Relaxed structures: In3Ga3Al2As8

In In3Ga3Al2As8, one Ga atom in 9 (site 2 of 3) was replaced by Si or Pb. All runs used one cell of 48 atoms, in which the atoms and the lattice relaxed.

Si substituting for Ga (site 2 of 3) in In3Ga3Al2As8 (P3m1), 1 in 9, spin-polarized, relaxed in PBE (GPAW):
{"group": "P31m", "cell": {"a": 7.241, "c": 27.367}, "sites": [["Al", "3c", 0, 0.3307, 0.4936], ["Al", "3c", 0, 0.3341, 0.2538], ["As", "1a", 0, 0, 0.0286], ["As", "1a", 0, 0, 0.2843], ["As", "1a", 0, 0, 0.5221], ["As", "1a", 0, 0, 0.7889], ["As", "2b", "1/3", "2/3", 0.0295], ["As", "2b", "1/3", "2/3", 0.2808], ["As", "2b", "1/3", "2/3", 0.52], ["As", "2b", "1/3", "2/3", 0.7891], ["As", "3c", 0, 0.3268, 0.4014], ["As", "3c", 0, 0.3311, 0.1638], ["As", "3c", 0, 0.3335, 0.9087], ["As", "3c", 0, 0.3347, 0.6553], ["Ga", "1a", 0, 0, 0.8809], ["Ga", "2b", "1/3", "2/3", 0.3715], ["Ga", "2b", "1/3", "2/3", 0.8809], ["Ga", "3c", 0, 0.334, 0.0007], ["In", "1a", 0, 0, 0.1253], ["In", "1a", 0, 0, 0.6203], ["In", "2b", "1/3", "2/3", 0.1268], ["In", "2b", "1/3", "2/3", 0.6186], ["In", "3c", 0, 0.3338, 0.7531], ["Si", "1a", 0, 0, 0.3736]]}

Pb substituting for Ga (site 2 of 3) in In3Ga3Al2As8 (P3m1), 1 in 9, relaxed in PBE (GPAW):
{"group": "P31m", "cell": {"a": 7.275, "c": 27.544}, "sites": [["Al", "3c", 0, 0.3368, 0.2511], ["Al", "3c", 0, 0.339, 0.4963], ["As", "1a", 0, 0, 0.0286], ["As", "1a", 0, 0, 0.2746], ["As", "1a", 0, 0, 0.5206], ["As", "1a", 0, 0, 0.7895], ["As", "2b", "1/3", "2/3", 0.0278], ["As", "2b", "1/3", "2/3", 0.2804], ["As", "2b", "1/3", "2/3", 0.5246], ["As", "2b", "1/3", "2/3", 0.7889], ["As", "3c", 0, 0.331, 0.6566], ["As", "3c", 0, 0.3334, 0.9083], ["As", "3c", 0, 0.335, 0.1614], ["As", "3c", 0, 0.3669, 0.4054], ["Ga", "1a", 0, 0, 0.8805], ["Ga", "2b", "1/3", "2/3", 0.3712], ["Ga", "2b", "1/3", "2/3", 0.8801], ["Ga", "3c", 0, 0.3329, 0.9998], ["In", "1a", 0, 0, 0.1256], ["In", "1a", 0, 0, 0.619], ["In", "2b", "1/3", "2/3", 0.1244], ["In", "2b", "1/3", "2/3", 0.6219], ["In", "3c", 0, 0.3323, 0.7536], ["Pb", "1a", 0, 0, 0.3754]]}
